Relaxed structures: TiPdGe

In TiPdGe, one Pd atom in 9 was replaced by Si, Nb or Ru. All runs used one cell of 27 atoms, in which the atoms and the lattice relaxed.

Si substituting for Pd in TiPdGe (P31m), 1 in 9, relaxed in r2SCAN:
27
Lattice="6.5209 0 3.7853 -3.2652 5.6476 3.794 -3.2652 -5.6476 3.794" pbc="T T T"
Ge 0.133 0 0.092
Ti -1.383 -2.366 3.785
Ge -0.023 0 3.798
Ti 2.734 0 3.779
Ti -1.383 2.366 3.785
Pd 0.829 -1.522 5.63
Pd 4.85 0 5.643
Pd 0.829 1.522 5.63
Ge -0.028 -3.808 5.719
Ge -3.321 -1.857 5.673
Ge 3.25 -1.885 5.677
Pd -1.687 0 5.697
Ge -3.321 1.857 5.673
Ge 3.25 1.885 5.677
Ge -0.028 3.808 5.719
Pd -2.447 -4.142 5.756
Pd -2.447 4.142 5.756
Ge 0.101 0 7.474
Ti 2.742 0 7.549
Ti 1.892 -3.362 7.58
Ti -1.392 -2.24 7.596
Ti -3.727 0 7.627
Ti -1.392 2.24 7.596
Ti 1.892 3.362 7.58
Pd 0.74 -1.43 9.468
Si -1.543 0 9.486
Pd 0.74 1.43 9.468

Si substituting for Pd in TiPdGe (P31m), 1 in 9, relaxed in PBEsol:
27
Lattice="6.4886 0 3.7553 -3.2479 5.6159 3.762 -3.2479 -5.6159 3.762" pbc="T T T"
Ge 0.13 0 0.088
Ti 2.721 0 3.747
Ti -1.377 -2.354 3.755
Ge -0.031 0 3.767
Ti -1.377 2.354 3.755
Ge -3.299 -1.85 5.627
Ge 3.237 -1.876 5.631
Pd 0.828 -1.499 5.586
Pd 4.828 0 5.592
Pd 0.828 1.499 5.586
Ge -3.299 1.85 5.627
Ge 3.237 1.876 5.631
Pd -2.433 -4.13 5.708
Ge -0.028 -3.776 5.667
Pd -1.677 0 5.655
Ge -0.028 3.776 5.667
Pd -2.433 4.13 5.708
Ge 0.092 0 7.418
Ti 1.885 -3.334 7.518
Ti -1.378 -2.245 7.53
Ti 2.728 0 7.489
Ti -1.378 2.245 7.53
Ti 1.885 3.334 7.518
Ti -3.709 0 7.561
Pd 0.747 -1.417 9.389
Si -1.55 0 9.411
Pd 0.747 1.417 9.389

Si substituting for Pd in TiPdGe (P31m), 1 in 9, relaxed in HSE06:
27
Lattice="6.511 0 3.7663 -3.26 5.6367 3.7745 -3.26 -5.6367 3.7745" pbc="T T T"
Ge 0.136 0 0.1
Ti -1.383 -2.367 3.77
Ge -0.019 0 3.779
Ti 2.735 0 3.755
Ti -1.383 2.367 3.77
Ge 3.249 -1.878 5.645
Ge -3.321 -1.85 5.644
Pd 0.833 -1.523 5.601
Pd 4.844 0 5.612
Pd 0.833 1.523 5.601
Ge -3.321 1.85 5.644
Ge 3.249 1.878 5.645
Pd -2.439 -4.127 5.73
Ge -0.024 -3.803 5.694
Pd -1.691 0 5.658
Ge -0.024 3.803 5.694
Pd -2.439 4.127 5.73
Ge 0.096 0 7.431
Ti 1.89 -3.349 7.537
Ti 2.737 0 7.506
Ti 1.89 3.349 7.537
Ti -1.396 -2.225 7.556
Ti -3.719 0 7.591
Ti -1.396 2.225 7.556
Pd 0.734 -1.432 9.421
Si -1.539 0 9.441
Pd 0.734 1.432 9.421

Nb substituting for Pd in TiPdGe (P31m), 1 in 9, relaxed in r2SCAN:
27
Lattice="6.7577 0 3.5855 -3.3743 5.8194 3.5782 -3.3743 -5.8194 3.5782" pbc="T T T"
Pd 0.84 -1.507 2.065
Pd 0.84 1.507 2.065
Ti 2.693 0 3.505
Ti -1.492 -2.457 3.639
Ge -0.537 0 3.564
Ti -1.492 2.457 3.639
Pd 4.945 0 4.969
Pd 0.881 -1.488 5.086
Pd 0.881 1.488 5.086
Ge 3.377 -1.922 5.332
Ge 3.377 1.922 5.332
Ge -0.013 -3.839 5.389
Ge -3.409 -1.949 5.424
Ge -3.409 1.949 5.424
Ge -0.013 3.839 5.389
Pd -1.774 0 5.733
Ti 1.999 -3.429 7.073
Ge 0.345 0 7.087
Ti 1.999 3.429 7.073
Ti -1.315 -2.299 7.201
Ge -6.515 0 7.21
Ti 2.994 0 7.159
Ti -1.315 2.299 7.201
Ti -3.96 0 7.3
Pd 0.902 -1.579 8.942
Nb -1.596 0 8.928
Pd 0.902 1.579 8.942

Nb substituting for Pd in TiPdGe (P31m), 1 in 9, relaxed in PBEsol:
27
Lattice="6.7324 0 3.535 -3.3631 5.7947 3.5306 -3.3631 -5.7947 3.5306" pbc="T T T"
Pd 0.84 -1.51 2.035
Pd 0.84 1.51 2.035
Ge -0.512 0 3.518
Ti 2.683 0 3.452
Ti -1.496 -2.433 3.589
Ti -1.496 2.433 3.589
Pd 4.918 0 4.92
Pd 0.884 -1.488 5.019
Pd 0.884 1.488 5.019
Ge -0.012 -3.82 5.313
Ge 3.368 -1.922 5.25
Ge 3.368 1.922 5.25
Ge -0.012 3.82 5.313
Ge -3.403 -1.94 5.36
Ge -3.403 1.94 5.36
Pd -1.783 0 5.642
Ti 2.003 -3.415 6.982
Ge 0.327 0 6.98
Ti 2.003 3.415 6.982
Ti -1.307 -2.28 7.099
Ge -6.502 0 7.126
Ti 2.967 0 7.059
Ti -1.307 2.28 7.099
Ti -3.957 0 7.204
Pd 0.896 -1.557 8.821
Nb -1.599 0 8.809
Pd 0.896 1.557 8.821

Nb substituting for Pd in TiPdGe (P31m), 1 in 9, relaxed in HSE06:
27
Lattice="6.7417 0 3.5595 -3.3709 5.8143 3.561 -3.3709 -5.8143 3.561" pbc="T T T"
Pd 0.837 -1.512 2.041
Pd 0.837 1.512 2.041
Ge -0.512 0 3.546
Ti 2.683 0 3.488
Ti -1.49 -2.45 3.621
Ti -1.49 2.45 3.621
Pd 4.937 0 4.933
Pd 0.881 -1.496 5.069
Pd 0.881 1.496 5.069
Ge 3.371 -1.912 5.301
Ge 3.371 1.912 5.301
Ge -0.018 -3.838 5.362
Ge -3.411 -1.943 5.398
Ge -3.411 1.943 5.398
Ge -0.018 3.838 5.362
Pd -1.779 0 5.693
Ti 1.993 -3.424 7.036
Ti 1.993 3.424 7.036
Ge 0.329 0 7.054
Ti 2.962 0 7.117
Ti -1.32 -2.3 7.16
Ge -6.51 0 7.163
Ti -1.32 2.3 7.16
Ti -3.963 0 7.26
Pd 0.886 -1.588 8.89
Nb -1.608 0 8.873
Pd 0.886 1.588 8.89

Ru substituting for Pd in TiPdGe (P31m), 1 in 9, relaxed in r2SCAN:
27
Lattice="6.5654 0 3.6896 -3.2836 5.753 3.6911 -3.2836 -5.753 3.6911" pbc="T T T"
Pd -1.692 0 2.084
Ti -1.338 -2.38 3.683
Ge 0.221 0 3.678
Ti 2.858 0 3.665
Ge 6.477 0 3.69
Ti -1.338 2.38 3.683
Pd -1.702 0 5.285
Pd -2.438 -4.255 5.451
Ge -3.295 -1.915 5.534
Ge 3.286 -1.923 5.544
Ge -3.295 1.915 5.534
Ge 3.286 1.923 5.544
Pd -2.438 4.255 5.451
Ge 0.001 -3.809 5.551
Pd 0.839 -1.471 5.608
Pd 0.839 1.471 5.608
Ge 0.001 3.809 5.551
Ti 1.932 -3.395 7.367
Ti -1.389 -2.391 7.409
Ge -0.176 0 7.362
Ti 2.625 0 7.384
Ti -1.389 2.391 7.409
Ti 1.932 3.395 7.367
Ti -3.736 0 7.455
Pd 0.822 -1.469 9.205
Ru -1.739 0 9.232
Pd 0.822 1.469 9.205

Ru substituting for Pd in TiPdGe (P31m), 1 in 9, relaxed in PBEsol:
27
Lattice="6.5344 0 3.657 -3.2676 5.7185 3.6576 -3.2676 -5.7185 3.6576" pbc="T T T"
Pd -1.679 0 2.035
Ge 0.197 0 3.65
Ti 2.827 0 3.632
Ti -1.333 -2.363 3.65
Ge 6.471 0 3.66
Ti -1.333 2.363 3.65
Pd -1.692 0 5.269
Pd -2.425 -4.232 5.418
Pd -2.425 4.232 5.418
Ge 0.004 -3.793 5.498
Ge -3.281 -1.903 5.481
Ge 3.27 -1.908 5.492
Ge -3.281 1.903 5.481
Ge 3.27 1.908 5.492
Ge 0.004 3.793 5.498
Pd 0.835 -1.465 5.553
Pd 0.835 1.465 5.553
Ti 1.922 -3.38 7.3
Ti -1.381 -2.373 7.335
Ge -0.159 0 7.298
Ti 2.618 0 7.314
Ti -1.381 2.373 7.335
Ti 1.922 3.38 7.3
Ti -3.732 0 7.379
Pd 0.814 -1.465 9.122
Pd 0.814 1.465 9.122
Ru -1.708 0 9.16

Ru substituting for Pd in TiPdGe (P31m), 1 in 9, relaxed in HSE06:
27
Lattice="6.5709 0 3.653 -3.2854 5.7634 3.6529 -3.2854 -5.7634 3.6529" pbc="T T T"
Pd -1.703 0 2.131
Ti -1.331 -2.394 3.639
Ge 0.263 0 3.644
Ti 2.895 0 3.631
Ti -1.331 2.394 3.639
Ge 6.467 0 3.658
Pd -1.711 0 5.157
Pd -2.429 -4.263 5.382
Pd -2.429 4.263 5.382
Ge 0.001 -3.799 5.495
Ge -3.294 -1.925 5.468
Ge 3.296 -1.937 5.494
Ge -3.294 1.925 5.468
Ge 3.296 1.937 5.494
Ge 0.001 3.799 5.495
Pd 0.85 -1.466 5.584
Pd 0.85 1.466 5.584
Ti 1.936 -3.416 7.293
Ti -1.394 -2.409 7.335
Ge -0.255 0 7.275
Ti 2.607 0 7.312
Ti -1.394 2.409 7.335
Ti 1.936 3.416 7.293
Ti -3.707 0 7.379
Pd 0.829 -1.458 9.086
Pd 0.829 1.458 9.086
Ru -1.784 0 9.165
